Relaxed structures: WMoSe3Te

In a sheet of WMoSe3Te, every W atom was replaced by Ti or V. Each began in the structure of WMoSe3Te, and the atoms and the in-plane lattice relaxed within its symmetry.

A sheet of WMoSe3Te, relaxed in WC (GPAW):
6
Lattice="-5.7641 0 0 0 -3.3311 0 0 0 16.5674" pbc="T T F"
Te -5.298 -1.666 6.508
Se -2.413 0 6.735
W -3.355 -1.666 8.389
Mo -0.509 0 8.388
Se -5.291 -1.666 10.012
Se -2.417 0 10.053

A sheet of TiMoSe3Te, relaxed in WC (GPAW):
6
Lattice="-5.919 0 0 0 -3.3813 0 0 0 16.5219" pbc="T T F"
Te -5.46 -1.691 6.503
Se -2.501 0 6.741
Ti -3.411 -1.691 8.411
Mo -0.525 0 8.361
Se -5.444 -1.691 9.952
Se -2.461 0 10.026

A sheet of VMoSe3Te, relaxed in PBEsol (VASP):
6
Lattice="-5.7232 0 0 0 -3.3207 0 0 0 16.5046" pbc="T T F"
Te -5.22 -1.66 6.471
Se -2.435 0 6.79
V -3.373 -1.66 8.375
Mo -0.469 0 8.362
Se -5.222 -1.66 9.991
Se -2.429 0 9.952

A sheet of VMoSe3Te, relaxed in WC (GPAW):
6
Lattice="-5.7512 0 0 0 -3.3289 0 0 0 16.5046" pbc="T T F"
Te -5.25 -1.664 6.483
Se -2.445 0 6.782
V -3.375 -1.664 8.375
Mo -0.482 0 8.362
Se -5.248 -1.664 9.981
Se -2.44 0 9.958

A sheet of TiMoSe3Te, held on the lattice of WMoSe3Te, relaxed in WC (GPAW):
6
Lattice="-5.7642 0 0 0 -3.3313 0 0 0 16.5674" pbc="T T F"
Te -5.31 -1.666 6.486
Se -2.442 0 6.737
Ti -3.333 -1.666 8.43
Mo -0.493 0 8.371
Se -5.304 -1.666 10.003
Se -2.401 0 10.058
